Computed properties of Hf2CoPtSi4 (Pm)

The starting structure is that of PtSi (Pnma), with 1/2 of the Pt replaced by Hf and 1/4 of the Pt replaced by Co in one ordered arrangement.

Method
Structure relaxed by LDA in the program VASP. Relaxed separately: the machine-learned potential MACE-MPA-0.

Computing times, on virtual CPUs of a shared server
Method | k-points | One run
LDA (VASP) | 6×12×6 | 2.8 min on 2 CPUs
r2SCAN (VASP) | 6×12×6 | 6.3 min on 4 CPUs
MACE-MPA-0 | n/a | under 1 s on 1 CPU
One run is the wall time to compute the 8-atom cell from scratch, at fixed geometry with those k-points, plus any analysis of its bands, orbitals and charges, which differs between methods.

The density of states is a broadened average over interpolated bands, and can be 20% or more from the value at the Fermi level itself. The properties listed below are for a state with no moment on Co.

Structure
data_Hf2CoPtSi4
_symmetry_space_group_name_H-M 'Pm'
_symmetry_Int_Tables_number 6
_cell_length_a 5.998
_cell_length_b 2.967
_cell_length_c 6.722
_cell_angle_alpha 90
_cell_angle_beta 90.4
_cell_angle_gamma 90
loop_
_atom_site_label
_atom_site_fract_x
_atom_site_fract_y
_atom_site_fract_z
Si1 0.6854 0 0.0077
Si2 0.2997 0.5 0.9171
Si3 0.1661 0 0.4954
Si4 0.8386 0.5 0.587
Co1 0.0048 0 0.8158
Hf1 0.4979 0.5 0.3026
Hf2 0.9971 0.5 0.1938
Pt1 0.5104 0 0.6805

Properties
Property | Method and value
Formation energy (eV/atom) | LDA gives −0.563, MACE-MPA-0 gives −0.477
Volume per atom (Å³) | LDA gives 14.96, MACE-MPA-0 gives 15.58
Bulk modulus (GPa) | MACE-MPA-0 gives 131
Density of states at E_F (states/eV per atom) | LDA gives 0.42

It has no band gap in LDA.

Stability
At 0 K, MACE-MPA-0 finds no imaginary vibration in a supercell of 16 atoms.